Relaxed structures: Fe6PtNi

In Fe6PtNi, one Ni atom in 4 was replaced by Cu or Pd. All runs used one cell of 32 atoms, in which the atoms and the lattice relaxed.

Cu substituting for Ni in Fe6PtNi (Fm-3m), 1 in 4, spin-polarized, relaxed in PBE (VASP):
{"group": "Pm-3m", "cell": {"a": 7.35}, "sites": [["Cu", "1b", 0.5, 0.5, 0.5], ["Fe", "12i", 0, 0.2498, 0.2498], ["Fe", "12j", 0.2489, 0.2489, 0.5], ["Ni", "3d", 0, 0, 0.5], ["Pt", "1a", 0, 0, 0], ["Pt", "3c", 0, 0.5, 0.5]]}

Pd substituting for Ni in Fe6PtNi (Fm-3m), 1 in 4, spin-polarized, relaxed in PBE (VASP):
{"group": "Pm-3m", "cell": {"a": 7.375}, "sites": [["Fe", "12i", 0, 0.2488, 0.2488], ["Fe", "12j", 0.2446, 0.2446, 0.5], ["Ni", "3d", 0, 0, 0.5], ["Pd", "1b", 0.5, 0.5, 0.5], ["Pt", "1a", 0, 0, 0], ["Pt", "3c", 0, 0.5, 0.5]]}
